Relaxed structures: ZrVMn

In ZrVMn, every Zr atom was replaced by Ti, Nb or Hf. Each began in the structure of ZrVMn, and the atoms and the lattice relaxed within its symmetry.

ZrVMn (Imma), relaxed in PBEsol (Quantum ESPRESSO):
{"group": "Imma", "cell": {"a": 5.001, "b": 5.111, "c": 6.971}, "sites": [["Mn", "4c", 0.25, 0.25, 0.25], ["V", "4a", 0, 0, 0], ["Zr", "4e", 0, 0.25, 0.6212]]}

HfVMn (Imma), relaxed in PBEsol (Quantum ESPRESSO):
{"group": "Imma", "cell": {"a": 4.971, "b": 5.063, "c": 6.95}, "sites": [["Hf", "4e", 0, 0.25, 0.6218], ["Mn", "4c", 0.25, 0.25, 0.25], ["V", "4a", 0, 0, 0]]}

TiVMn (Imma), held on the lattice of ZrVMn, relaxed in PBE (GPAW):
{"group": "Imma", "cell": {"a": 5.059, "b": 5.176, "c": 7.073}, "sites": [["Mn", "4c", 0.25, 0.25, 0.25], ["Ti", "4e", 0, 0.25, 0.6213], ["V", "4a", 0, 0, 0]]}
